Relaxed structures: GaAl2N3

Biaxial strain was applied to GaAl2N3 in the (0001) plane. Positive strain is tensile. Indices refer to the conventional cell of the ordered crystal (P3m1). On the cubic axes of the simpler crystal in which Al and Ga aren't told apart, (0001) is of the type {111}. The atoms and the rest of the lattice relaxed, so that the only stress is the imposed one.

GaAl2N3 (P3m1), relaxed in rSCAN (VASP):
{"group": "P3m1", "cell": {"a": 3.117, "c": 7.638}, "sites": [["Al", "1b", "1/3", "2/3", 0.9976], ["Al", "1c", "2/3", "1/3", 0.6695], ["Ga", "1a", 0, 0, 0.3328], ["N", "1a", 0, 0, 0.0765], ["N", "1b", "1/3", "2/3", 0.75], ["N", "1c", "2/3", "1/3", 0.4235]]}

GaAl2N3 (P3m1), -1% biaxial strain in the (0001) plane, relaxed in PBEsol (Quantum ESPRESSO):
{"group": "P3m1", "cell": {"a": 3.094, "c": 7.686}, "sites": [["Al", "1b", "1/3", "2/3", 0.9973], ["Al", "1c", "2/3", "1/3", 0.6687], ["Ga", "1a", 0, 0, 0.332], ["N", "1a", 0, 0, 0.0779], ["N", "1b", "1/3", "2/3", 0.7506], ["N", "1c", "2/3", "1/3", 0.4235]]}

GaAl2N3 (P3m1), -1% biaxial strain in the (0001) plane, relaxed in PBE (VASP):
{"group": "P3m1", "cell": {"a": 3.115, "c": 7.737}, "sites": [["Al", "1b", "1/3", "2/3", 0.9969], ["Al", "1c", "2/3", "1/3", 0.6691], ["Ga", "1a", 0, 0, 0.3321], ["N", "1a", 0, 0, 0.0769], ["N", "1b", "1/3", "2/3", 0.7506], ["N", "1c", "2/3", "1/3", 0.4243]]}

GaAl2N3 (P3m1), -1% biaxial strain in the (0001) plane, relaxed in rSCAN (VASP):
{"group": "P3m1", "cell": {"a": 3.086, "c": 7.667}, "sites": [["Al", "1b", "1/3", "2/3", 0.997], ["Al", "1c", "2/3", "1/3", 0.669], ["Ga", "1a", 0, 0, 0.3318], ["N", "1a", 0, 0, 0.0771], ["N", "1b", "1/3", "2/3", 0.7508], ["N", "1c", "2/3", "1/3", 0.4242]]}

GaAl2N3 (P3m1), -2% biaxial strain in the (0001) plane, relaxed in PBEsol (Quantum ESPRESSO):
{"group": "P3m1", "cell": {"a": 3.063, "c": 7.718}, "sites": [["Al", "1b", "1/3", "2/3", 0.9966], ["Al", "1c", "2/3", "1/3", 0.668], ["Ga", "1a", 0, 0, 0.3311], ["N", "1a", 0, 0, 0.0786], ["N", "1b", "1/3", "2/3", 0.7514], ["N", "1c", "2/3", "1/3", 0.4243]]}

GaAl2N3 (P3m1), -2% biaxial strain in the (0001) plane, relaxed in PBE (VASP):
{"group": "P3m1", "cell": {"a": 3.083, "c": 7.766}, "sites": [["Al", "1b", "1/3", "2/3", 0.9963], ["Al", "1c", "2/3", "1/3", 0.6685], ["Ga", "1a", 0, 0, 0.3313], ["N", "1a", 0, 0, 0.0776], ["N", "1b", "1/3", "2/3", 0.7513], ["N", "1c", "2/3", "1/3", 0.4251]]}

GaAl2N3 (P3m1), -2% biaxial strain in the (0001) plane, relaxed in rSCAN (VASP):
{"group": "P3m1", "cell": {"a": 3.055, "c": 7.696}, "sites": [["Al", "1b", "1/3", "2/3", 0.9963], ["Al", "1c", "2/3", "1/3", 0.6684], ["Ga", "1a", 0, 0, 0.331], ["N", "1a", 0, 0, 0.0778], ["N", "1b", "1/3", "2/3", 0.7514], ["N", "1c", "2/3", "1/3", 0.425]]}

GaAl2N3 (P3m1), -3% biaxial strain in the (0001) plane, relaxed in PBEsol (Quantum ESPRESSO):
{"group": "P3m1", "cell": {"a": 3.032, "c": 7.751}, "sites": [["Al", "1b", "1/3", "2/3", 0.9958], ["Al", "1c", "2/3", "1/3", 0.6674], ["Ga", "1a", 0, 0, 0.3301], ["N", "1a", 0, 0, 0.0793], ["N", "1b", "1/3", "2/3", 0.7522], ["N", "1c", "2/3", "1/3", 0.4252]]}

GaAl2N3 (P3m1), -3% biaxial strain in the (0001) plane, relaxed in PBE (VASP):
{"group": "P3m1", "cell": {"a": 3.052, "c": 7.796}, "sites": [["Al", "1b", "1/3", "2/3", 0.9956], ["Al", "1c", "2/3", "1/3", 0.6679], ["Ga", "1a", 0, 0, 0.3303], ["N", "1a", 0, 0, 0.0783], ["N", "1b", "1/3", "2/3", 0.7521], ["N", "1c", "2/3", "1/3", 0.4259]]}

GaAl2N3 (P3m1), -3% biaxial strain in the (0001) plane, relaxed in rSCAN (VASP):
{"group": "P3m1", "cell": {"a": 3.024, "c": 7.725}, "sites": [["Al", "1b", "1/3", "2/3", 0.9957], ["Al", "1c", "2/3", "1/3", 0.6678], ["Ga", "1a", 0, 0, 0.33], ["N", "1a", 0, 0, 0.0784], ["N", "1b", "1/3", "2/3", 0.7523], ["N", "1c", "2/3", "1/3", 0.4258]]}

GaAl2N3 (P3m1), -3% biaxial strain in the (0001) plane, other dimensions held, relaxed in PBEsol (Quantum ESPRESSO):
{"group": "P3m1", "cell": {"a": 3.032, "c": 7.654}, "sites": [["Al", "1b", "1/3", "2/3", 0.9963], ["Al", "1c", "2/3", "1/3", 0.6679], ["Ga", "1a", 0, 0, 0.3307], ["N", "1a", 0, 0, 0.0788], ["N", "1b", "1/3", "2/3", 0.7516], ["N", "1c", "2/3", "1/3", 0.4246]]}

GaAl2N3 (P3m1), -3% biaxial strain in the (0001) plane, other dimensions held, relaxed in PBE (VASP):
{"group": "P3m1", "cell": {"a": 3.052, "c": 7.708}, "sites": [["Al", "1b", "1/3", "2/3", 0.9961], ["Al", "1c", "2/3", "1/3", 0.6683], ["Ga", "1a", 0, 0, 0.3308], ["N", "1a", 0, 0, 0.0778], ["N", "1b", "1/3", "2/3", 0.7516], ["N", "1c", "2/3", "1/3", 0.4254]]}

GaAl2N3 (P3m1), -3% biaxial strain in the (0001) plane, other dimensions held, relaxed in rSCAN (VASP):
{"group": "P3m1", "cell": {"a": 3.024, "c": 7.638}, "sites": [["Al", "1b", "1/3", "2/3", 0.9961], ["Al", "1c", "2/3", "1/3", 0.6683], ["Ga", "1a", 0, 0, 0.3305], ["N", "1a", 0, 0, 0.0779], ["N", "1b", "1/3", "2/3", 0.7517], ["N", "1c", "2/3", "1/3", 0.4254]]}
